PbSnF2Br2 (P4mm)

This crystal was derived from PbSnF2Cl2 (P4mm; itself made from PbFBr by substitution) by replacing Cl by Br.

We optimised the atoms and lattice with plane-wave r2SCAN in VASP, keeping the symmetry. We then ran the hybrid HSE06@PBE (GPAW) on the result. For comparison we relaxed it with LDA (VASP).

Computing times, on virtual CPUs of a shared server
Method | k-points | One run
r2SCAN (VASP) | 6×6×3 | not given
LDA (VASP) | 6×6×3 | not given
GLLB-SC (GPAW) | 6×6×3 | 38 s on 2 CPUs
HSE06@PBE (GPAW) | 3×3×2 | 50 s on 2 CPUs
One run is the wall time to compute the 6-atom cell from scratch, at fixed geometry with those k-points, plus any analysis of its bands, orbitals and charges, which differs between methods.

A machine-learned potential finds that this structure, once disturbed, distorts and gains at least 9 meV per atom. The HSE06@PBE k-mesh misses a band edge, which was reached by a step of 0.13 eV along the r2SCAN bands. Spin-orbit coupling is left out of the properties listed below, though the crystal holds Pb. The formation energy's elemental references include the Br2 molecule.

The crystal is tetragonal (P4mm). Its primitive cell in JSON:
{"lattice_angstrom": [[4.1212, 0.0, 0.0], [0.0, 4.1212, 0.0], [0.0, 0.0, 7.8261]], "species": ["F", "F", "Br", "Br", "Sn", "Pb"], "fractional": [[0.5, 0.0, 0.0042], [0.0, 0.5, 0.0042], [0.5, 0.5, 0.6568], [0.0, 0.0, 0.3451], [0.5, 0.5, 0.1812], [0.0, 0.0, 0.8085]]}

Property | r2SCAN | HSE06@PBE | LDA
Band gap (eV) | 2.39 | 2.88 | 1.90
Formation energy (eV/atom) | −1.795 | n/a | −1.836
Volume per atom (Å³) | 22.15 | n/a | 20.34
Harmonic-mean electron mass (m_e) | 0.419 | n/a | 0.385

In r2SCAN the gap is indirect; the valence edge is mainly Br p and Sn s; the conduction edge is mainly Sn p and Pb p. GLLB-SC in the program GPAW disagrees on the band gap, giving 3.72 eV. r2SCAN in the program GPAW has no result, as its relaxation didn't settle in 14 steps.

At 0 K, LDA finds it unstable, with imaginary vibration at the zone centre (down to 39i cm⁻¹).